Relaxed structures: Si6C

One point defect at a time was put into Si6C: Si-on-C antisite (site 1 of 2); C-on-Si antisite (site 5 of 12); Si interstitial. The perfect cell has 42 atoms. Its lattice was held, and the atoms relaxed.

A neutral Si-on-C antisite (site 1 of 2) in Si6C (R3m), 42-atom cell, relaxed in r2SCAN:
42
Lattice="0 6.3076 0 -5.4625 -3.1538 0 0 -2.1025 21.0859" pbc="T T T"
C -3.635 -2.099 0.749
C -1.828 1.055 0.749
C 0 4.197 0.732
Si -1.814 -1.059 1.293
Si -3.648 2.094 1.293
Si 0 2.119 1.293
Si -1.8 -1.063 3.619
Si -3.662 2.091 3.619
Si 0 2.125 3.619
Si -3.612 -0.017 4.481
Si 0 0.034 4.482
Si -1.851 3.137 4.481
Si -3.584 -0.033 6.812
Si 0 0.066 6.812
Si -1.878 3.12 6.812
Si 0 4.205 7.441
Si -3.641 -2.103 7.791
Si -1.821 1.051 7.791
C -3.642 -2.103 9.723
C -1.821 1.051 9.723
Si 0 4.205 9.717
Si -2.051 -0.918 10.315
Si 0 1.836 10.315
Si -3.411 2.236 10.315
Si -1.863 -1.027 12.644
Si -3.6 2.127 12.644
Si 0 2.054 12.643
Si -3.669 0.015 13.514
Si 0 -0.031 13.514
Si -1.793 3.169 13.514
Si -3.661 0.01 15.844
Si 0 -0.02 15.844
Si -1.802 3.164 15.844
Si -3.64 -2.103 16.691
Si -1.822 1.051 16.691
Si 0 4.207 16.746
Si -3.639 -2.104 19.022
Si -1.823 1.05 19.022
Si 0 4.208 19.06
Si -1.826 -1.048 19.928
Si -3.636 2.106 19.928
Si 0 2.096 19.914

A neutral Si-on-C antisite (site 1 of 2) in Si6C (R3m), 42-atom cell, relaxed in PBEsol:
42
Lattice="0 6.2691 0 -5.4292 -3.1346 0 0 -2.0897 21.1126" pbc="T T T"
C 0 4.171 0.742
C -3.612 -2.086 0.765
C -1.817 1.049 0.765
Si -1.801 -1.053 1.285
Si -3.628 2.082 1.285
Si 0 2.105 1.285
Si -1.784 -1.058 3.61
Si -3.645 2.076 3.61
Si 0 2.117 3.61
Si -3.586 -0.019 4.49
Si 0 0.039 4.494
Si -1.843 3.115 4.49
Si -3.554 -0.038 6.815
Si 0 0.075 6.818
Si -1.875 3.097 6.815
Si 0 4.179 7.451
Si -3.619 -2.09 7.817
Si -1.81 1.045 7.817
C -3.619 -2.09 9.742
C -1.81 1.045 9.742
Si 0 4.179 9.733
Si -2.051 -0.906 10.319
Si 0 1.811 10.318
Si -3.378 2.229 10.319
Si -1.853 -1.02 12.644
Si 0 2.039 12.642
Si -3.576 2.115 12.644
Si -3.651 0.017 13.531
Si 0 -0.034 13.531
Si -1.779 3.152 13.531
Si -3.643 0.012 15.856
Si 0 -0.023 15.856
Si -1.787 3.147 15.856
Si -3.618 -2.09 16.718
Si -1.812 1.044 16.718
Si 0 4.182 16.786
Si -3.616 -2.092 19.044
Si -1.813 1.043 19.044
Si 0 4.183 19.091
Si -1.817 -1.04 19.973
Si -3.612 2.094 19.973
Si 0 2.081 19.954

A neutral C-on-Si antisite (site 5 of 12) in Si6C (R3m), 42-atom cell, relaxed in r2SCAN:
42
Lattice="0 6.3076 0 -5.4625 -3.1538 0 0 -2.1025 21.0859" pbc="T T T"
C -3.641 -2.102 0.733
C -1.821 1.051 0.708
C 0 4.205 0.733
Si -1.821 -1.051 1.312
Si -3.641 2.102 1.306
Si 0 2.102 1.306
Si -1.821 -1.049 3.691
Si -3.64 2.101 3.677
Si -0.002 2.101 3.677
Si -5.456 -3.152 4.585
Si -3.648 0.002 4.585
Si -1.821 3.149 4.585
Si -5.447 -3.145 6.956
Si -3.657 0.008 6.956
Si -1.821 3.137 6.956
Si -3.618 -2.089 7.878
Si -1.821 1.024 7.877
Si -0.024 4.219 7.878
C -3.623 -2.092 9.807
C -1.821 1.03 9.806
C -0.019 4.216 9.807
Si -3.642 2.103 10.319
Si 0 2.103 10.319
Si -1.821 -1.051 10.517
C -1.821 -1.051 12.542
Si -3.642 2.102 12.622
Si 0 2.102 12.622
Si -3.389 -0.146 13.297
Si -0.253 -0.146 13.297
Si -1.821 3.445 13.298
Si -3.594 -0.028 15.681
Si -0.048 -0.028 15.681
Si -1.821 3.21 15.681
Si -3.669 -2.118 16.589
Si -5.435 1.035 16.589
Si -1.821 1.083 16.589
Si -3.656 -2.11 18.961
Si -5.448 1.043 18.961
Si -1.821 1.067 18.96
Si -1.821 -1.052 19.857
Si -3.641 2.103 19.894
Si -0.001 2.103 19.894

A neutral C-on-Si antisite (site 5 of 12) in Si6C (R3m), 42-atom cell, relaxed in PBEsol:
42
Lattice="0 6.2691 0 -5.4292 -3.1346 0 0 -2.0897 21.1126" pbc="T T T"
C -3.619 -2.089 0.745
C -1.81 1.044 0.716
C -0.001 4.18 0.745
Si -1.81 -1.044 1.305
Si -3.619 2.089 1.298
Si -0.001 2.089 1.298
Si -1.81 -1.042 3.686
Si -3.617 2.088 3.669
Si -0.002 2.088 3.669
Si -5.422 -3.132 4.598
Si -3.627 0.002 4.598
Si -1.81 3.129 4.599
Si -5.41 -3.124 6.964
Si -3.638 0.01 6.964
Si -1.81 3.114 6.964
Si -3.593 -2.074 7.911
Si -1.81 1.014 7.909
Si -0.027 4.195 7.911
C -3.593 -2.075 9.836
C -1.81 1.015 9.835
C -0.026 4.194 9.836
Si -3.619 2.09 10.327
Si 0 2.09 10.327
Si -1.81 -1.045 10.525
C -1.81 -1.045 12.536
Si -3.619 2.09 12.633
Si 0 2.09 12.633
Si -3.36 -0.15 13.304
Si -0.26 -0.15 13.304
Si -1.81 3.435 13.304
Si -3.567 -0.03 15.682
Si -0.053 -0.03 15.682
Si -1.81 3.196 15.683
Si -3.652 -2.108 16.612
Si -5.397 1.026 16.612
Si -1.81 1.082 16.612
Si -3.636 -2.099 18.977
Si -5.412 1.036 18.977
Si -1.81 1.063 18.977
Si -1.81 -1.046 19.893
Si -3.618 2.09 19.935
Si -0.001 2.09 19.935

A neutral Si interstitial in Si6C (R3m), 42-atom cell, relaxed in r2SCAN:
43
Lattice="0 6.3076 0 -5.4625 -3.1538 0 0 -2.1025 21.0859" pbc="T T T"
C -0.024 4.215 0.749
C -3.676 -2.059 0.766
C -1.88 1.067 0.762
Si -1.91 -1.002 1.336
Si -3.698 2.078 1.307
Si -0.009 2.166 1.307
Si -3.744 2.086 3.635
Si -0.037 2.198 3.635
Si -1.947 -0.978 3.698
Si -0.072 0.085 4.432
Si -1.931 3.174 4.431
Si -3.741 0.056 4.702
Si -0.028 0.153 6.738
Si -1.967 3.101 6.737
Si -3.753 0.064 7.145
Si -0.314 4.386 7.559
Si -3.668 -2.139 7.833
Si -1.802 1.093 7.833
C -0.743 4.633 9.291
C -3.574 -2.29 9.738
C -1.625 1.086 9.738
Si -4.755 0.642 9.754
Si -2.05 -0.919 10.197
Si -5.284 -1.58 10.315
Si -3.094 2.212 10.316
Si -1.763 -1.085 12.545
Si -5.364 -1.137 12.626
Si -3.517 2.061 12.627
Si -5.39 -3.237 13.478
Si -3.554 -0.051 13.491
Si -1.711 3.133 13.48
Si -5.425 -3.199 15.821
Si -3.607 -0.02 15.828
Si -1.761 3.144 15.823
Si -3.606 -2.13 16.685
Si -5.42 1.029 16.731
Si -1.781 1.033 16.687
Si -3.657 -2.096 19.024
Si -1.836 1.058 19.027
Si -0.011 4.216 19.055
Si -1.844 -1.04 19.936
Si -3.655 2.117 19.94
Si -0.023 2.112 19.927

A neutral Si interstitial in Si6C (R3m), 42-atom cell, relaxed in PBEsol:
43
Lattice="0 6.2691 0 -5.4292 -3.1346 0 0 -2.0897 21.1126" pbc="T T T"
C -3.656 -2.049 0.783
C -1.869 1.063 0.779
C -0.033 4.194 0.763
Si -1.899 -0.995 1.335
Si -3.678 2.066 1.302
Si -0.011 2.153 1.302
Si -3.725 2.05 3.63
Si -0.018 2.198 3.63
Si -1.95 -0.963 3.696
Si -0.071 0.086 4.424
Si -1.921 3.152 4.421
Si -3.717 0.055 4.753
Si -0.019 0.168 6.726
Si -1.966 3.065 6.723
Si -3.741 0.069 7.192
Si -0.33 4.368 7.562
Si -3.638 -2.133 7.857
Si -1.783 1.082 7.856
C -0.732 4.601 9.305
Si -4.689 0.618 9.749
C -3.535 -2.284 9.754
C -1.6 1.069 9.753
Si -2.063 -0.899 10.195
Si -5.246 -1.599 10.325
Si -3.047 2.208 10.327
Si -1.756 -1.075 12.534
Si -5.331 -1.122 12.622
Si -3.5 2.045 12.626
Si -5.362 -3.216 13.488
Si -3.53 -0.052 13.513
Si -1.703 3.12 13.493
Si -5.395 -3.179 15.827
Si -3.59 -0.018 15.843
Si -1.751 3.13 15.831
Si -3.587 -2.117 16.718
Si -1.771 1.029 16.714
Si -5.389 1.026 16.765
Si -1.83 1.054 19.047
Si -3.639 -2.082 19.051
Si -0.014 4.195 19.081
Si -1.836 -1.03 19.982
Si -3.633 2.104 19.988
Si -0.029 2.101 19.971
